Relaxed structures: ZrCuSi2

One point defect at a time was put into ZrCuSi2: Si-on-Cu antisite; Zr vacancy. The perfect cell has 32 atoms. Its lattice was held, and the atoms relaxed.

A neutral Si-on-Cu antisite in ZrCuSi2 (P4/nmm), 32-atom cell, relaxed in r2SCAN (VASP):
{"group": "I-4m2", "cell": {"a": 7.382, "c": 18.171}, "sites": [["Cu", "2a", 0, 0, 0], ["Cu", "4f", 0, 0.5, 0.5013], ["Cu", "8g", 0.2449, 0.2449, 0.5], ["Si", "2b", 0, 0, 0.5], ["Si", "2c", 0, 0.5, 0.25], ["Si", "2d", 0, 0.5, 0.75], ["Si", "4e", 0, 0, 0.2496], ["Si", "8h", 0.2495, 0.2505, 0.75], ["Si", "8i", 0, 0.2515, 0.0822], ["Si", "8i", 0, 0.2548, 0.5897], ["Zr", "8i", 0, 0.2463, 0.868], ["Zr", "8i", 0, 0.2481, 0.3676]]}

A neutral Si-on-Cu antisite in ZrCuSi2 (P4/nmm), 32-atom cell, relaxed in PBEsol (Quantum ESPRESSO):
{"group": "I-4m2", "cell": {"a": 7.351, "c": 17.894}, "sites": [["Cu", "2a", 0, 0, 0], ["Cu", "4f", 0, 0.5, 0.5017], ["Cu", "8g", 0.2444, 0.2444, 0.5], ["Si", "2b", 0, 0, 0.5], ["Si", "2c", 0, 0.5, 0.25], ["Si", "2d", 0, 0.5, 0.75], ["Si", "4e", 0, 0, 0.2497], ["Si", "8h", 0.2495, 0.2505, 0.75], ["Si", "8i", 0, 0.2518, 0.0839], ["Si", "8i", 0, 0.2555, 0.5927], ["Zr", "8i", 0, 0.2457, 0.8682], ["Zr", "8i", 0, 0.248, 0.368]]}

A neutral Zr vacancy in ZrCuSi2 (P4/nmm), 32-atom cell, relaxed in r2SCAN (VASP):
{"group": "I4mm", "cell": {"a": 7.382, "c": 18.171}, "sites": [["Cu", "8d", 0, 0.2492, 0.0003], ["Cu", "8d", 0, 0.2535, 0.5014], ["Si", "2a", 0, 0, 0.4212], ["Si", "2a", 0, 0, 0.9141], ["Si", "4b", 0, 0.5, 0.4153], ["Si", "8c", 0.2425, 0.2425, 0.0853], ["Si", "8d", 0, 0.2485, 0.7497], ["Si", "8d", 0, 0.2505, 0.2475], ["Zr", "2a", 0, 0, 0.6327], ["Zr", "4b", 0, 0.5, 0.1317], ["Zr", "8c", 0.2486, 0.2486, 0.3672]]}
